Orthorhombic W2MoCrC4 from first principles

The starting structure is that of WMoC2 (Pmm2), with half of the Mo replaced by Cr in one ordered arrangement.

PBEsol: plane-wave DFT (VASP), gave the structure
MACE-MPA-0: machine-learned potential, relaxed for itself

Computing times, on virtual CPUs of a shared server
Method | k-points | One run
PBEsol (VASP) | 12×6×7 | 3.2 min on 1 CPU
LAK (VASP) | 12×6×7 | 8.1 min on 1 CPU
MACE-MPA-0 | n/a | under 1 s on 1 CPU
One run is the wall time to compute the 8-atom cell from scratch, at fixed geometry with those k-points, plus any analysis of its bands, orbitals and charges, which differs between methods.

The density of states is a broadened average over interpolated bands, and can be 20% or more from the value at the Fermi level itself. The properties listed below are for a state with no moment on Cr. The formation energy's elemental references include diamond-cubic C. The k-mesh alone can make changes of about 3% in the density of states, so its trend here is hardly resolved.

{"space_group": "Pmm2 (No. 25)", "abc_angstrom": [2.861, 5.55, 4.93], "angles": [90, 90, 90], "sites": [["C", "2g", 0, 0.2592, 0.9939], ["C", "2h", 0.5, 0.2542, 0.5054], ["Cr", "1d", 0.5, 0.5, 0.8346], ["Mo", "1c", 0.5, 0, 0.8339], ["W", "1a", 0, 0, 0.3334], ["W", "1b", 0, 0.5, 0.3327]]}

Property | Method and value
Formation energy (eV/atom) | PBEsol gives −0.153, MACE-MPA-0 gives −0.023
Volume per atom (Å³) | PBEsol gives 9.79, MACE-MPA-0 gives 9.90
Bulk modulus (GPa) | MACE-MPA-0 gives 383
Density of states at E_F (states/eV per atom) | PBEsol gives 0.22

It has no band gap in PBEsol, and the states at the Fermi level are mainly Cr d and W d.

At 0 K, MACE-MPA-0 finds no imaginary vibration in a supercell of 32 atoms.